Relaxed structures: SiC

The amount of W in SiC was varied, by putting it in place of one Si atom (site 3 of 7) in cells of 56 and 14 atoms. In each cell the atoms and the lattice relaxed.

W substituting for Si (site 3 of 7) in SiC (R3m), 3.57% W, relaxed in r2SCAN:
{"group": "R3m", "cell": {"a": 6.178, "c": 53.149}, "sites": [["C", "3a", 0, 0, 0.0362], ["C", "3a", 0, 0, 0.1309], ["C", "3a", 0, 0, 0.2772], ["C", "3a", 0, 0, 0.4166], ["C", "3a", 0, 0, 0.5594], ["C", "3a", 0, 0, 0.6549], ["C", "3a", 0, 0, 0.8441], ["C", "9b", 0.0001, 0.5, 0.4168], ["C", "9b", 0.0006, 0.5003, 0.1306], ["C", "9b", 0.0026, 0.5013, 0.6555], ["C", "9b", 0.012, 0.506, 0.5582], ["C", "9b", 0.1669, 0.3338, 0.3692], ["C", "9b", 0.1671, 0.3341, 0.6073], ["C", "9b", 0.1671, 0.3342, 0.1782], ["Si", "3a", 0, 0, 0.0008], ["Si", "3a", 0, 0, 0.0952], ["Si", "3a", 0, 0, 0.381], ["Si", "3a", 0, 0, 0.5235], ["Si", "3a", 0, 0, 0.6193], ["Si", "3a", 0, 0, 0.8087], ["Si", "9b", 0.0001, 0.5001, 0.3812], ["Si", "9b", 0.0003, 0.5002, 0.0951], ["Si", "9b", 0.0012, 0.5006, 0.2382], ["Si", "9b", 0.0019, 0.5009, 0.5228], ["Si", "9b", 0.0028, 0.5014, 0.62], ["Si", "9b", 0.1669, 0.3337, 0.3336], ["Si", "9b", 0.1671, 0.3342, 0.1425], ["W", "3a", 0, 0, 0.239]]}

W substituting for Si (site 3 of 7) in SiC (R3m), 3.57% W, relaxed in PBEsol:
{"group": "R3m", "cell": {"a": 6.176, "c": 53.135}, "sites": [["C", "3a", 0, 0, 0.1559], ["C", "3a", 0, 0, 0.3451], ["C", "3a", 0, 0, 0.4406], ["C", "3a", 0, 0, 0.5834], ["C", "3a", 0, 0, 0.7229], ["C", "3a", 0, 0, 0.8691], ["C", "3a", 0, 0, 0.9638], ["C", "9b", 0.0004, 0.5002, 0.9642], ["C", "9b", 0.0008, 0.5004, 0.726], ["C", "9b", 0.0009, 0.5005, 0.1551], ["C", "9b", 0.1667, 0.3334, 0.9165], ["C", "9b", 0.167, 0.3339, 0.2027], ["C", "9b", 0.1679, 0.3358, 0.6779], ["C", "9b", 0.1723, 0.3446, 0.7751], ["Si", "3a", 0, 0, 0.1913], ["Si", "3a", 0, 0, 0.3807], ["Si", "3a", 0, 0, 0.4764], ["Si", "3a", 0, 0, 0.619], ["Si", "3a", 0, 0, 0.9048], ["Si", "3a", 0, 0, 0.9992], ["Si", "9b", 0.0004, 0.5002, 0.9998], ["Si", "9b", 0.001, 0.5005, 0.1908], ["Si", "9b", 0.1668, 0.3335, 0.9522], ["Si", "9b", 0.1668, 0.3337, 0.2382], ["Si", "9b", 0.1674, 0.3349, 0.8105], ["Si", "9b", 0.1676, 0.3353, 0.095], ["Si", "9b", 0.1682, 0.3365, 0.7134], ["W", "3a", 0, 0, 0.7609]]}

W substituting for Si (site 3 of 7) in SiC (R3m), 14.3% W, relaxed in r2SCAN:
14
Lattice="-3.0857 0 0 1.5429 -2.6723 0 1.5429 0.8908 18.1638" pbc="T T T"
C -1.543 -0.891 0.495
Si -1.543 -0.891 2.402
C 0 -1.782 3.021
W 0 -1.782 5.134
C -1.543 -0.891 6.089
Si -1.543 -0.891 7.982
C 0 0 8.595
Si 0 0 10.493
C 0 -1.782 11.11
Si 0 -1.782 13.007
C 1.543 -0.891 13.622
Si 1.543 -0.891 15.524
C 0 -1.782 16.146
Si 0 -1.782 18.043

W substituting for Si (site 3 of 7) in SiC (R3m), 14.3% W, relaxed in PBEsol:
14
Lattice="-3.0827 0 0 1.5413 -2.6697 0 1.5413 0.8899 18.1517" pbc="T T T"
C -1.541 -0.89 0.499
Si -1.541 -0.89 2.405
C 0 -1.78 3.028
W 0 -1.78 5.125
C -1.541 -0.89 6.077
Si -1.541 -0.89 7.973
C 0 0 8.586
Si 0 0 10.483
C 0 -1.78 11.101
Si 0 -1.78 12.998
C 1.541 -0.89 13.614
Si 1.541 -0.89 15.515
C 0 -1.78 16.138
Si 0 -1.78 18.034

W substituting for Si (site 3 of 7) in SiC (R3m), 14.3% W, relaxed in HSE06:
14
Lattice="-3.0812 0 0 1.5406 -2.6684 0 1.5406 0.8895 18.1093" pbc="T T T"
C -1.541 -0.889 0.498
Si -1.541 -0.889 2.402
C 0 -1.779 3.019
W 0 -1.779 5.122
C -1.541 -0.889 6.057
Si -1.541 -0.889 7.952
C 0 0 8.563
Si 0 0 10.458
C 0 -1.779 11.074
Si 0 -1.779 12.968
C 1.541 -0.889 13.581
Si 1.541 -0.889 15.479
C 0 -1.779 16.1
Si 0 -1.779 17.994
